Crystal record: CuGaAl (Pmmm)

The starting structure is that of Al2Cu (P4/mmm), with half of the Al replaced by Ga in one ordered arrangement.

We optimised the atoms and lattice with plane-wave PBEsol in GPAW, keeping the symmetry. For comparison we relaxed it with the machine-learned potential PET-OMAD-S.

Computing times, on virtual CPUs of a shared server
Method | k-points | One run
PBEsol (GPAW) | 13×9×9 | 46 s on 2 CPUs
SCAN (VASP) | 13×9×9 | not given
PET-OMAD-S | n/a | under 1 s on 1 CPU
One run is the wall time to compute the 3-atom cell from scratch, at fixed geometry with those k-points, plus any analysis of its bands, orbitals and charges, which differs between methods.

A machine-learned potential finds that this structure, once disturbed, distorts and gains at least 88 meV per atom. The density of states is a broadened average over interpolated bands, and can be 20% or more from the value at the Fermi level itself. The Fermi velocity is from interpolated bands, which at times puts it 10 to 20% too low.

The crystal is orthorhombic (Pmmm). Its primitive cell in JSON:
{"lattice_angstrom": [[2.885, 0.0, 0.0], [0.0, 4.0663, 0.0], [0.0, 0.0, 4.1015]], "species": ["Al", "Cu", "Ga"], "fractional": [[0.5, 0.0, 0.5], [0.0, 0.0, 0.0], [0.5, 0.5, 0.0]]}

At 0 K, local-orbital LDA in the program CP2K finds no imaginary vibration at the zone centre, though PET-OMAD-S finds it unstable, with imaginary vibration in a supercell of 48 atoms (down to 87i cm⁻¹).

Property | PBEsol | PET-OMAD-S
Formation energy (eV/atom) | −0.010 | −0.007
Volume per atom (Å³) | 16.04 | 15.91
Bulk modulus (GPa) | n/a | 88
Density of states at E_F (states/eV per atom) | 0.33 | n/a
Highest phonon at Γ (cm⁻¹) | n/a | 333
Mean Fermi velocity (10⁵ m/s) | 10.3 | n/a

It has no band gap in PBEsol.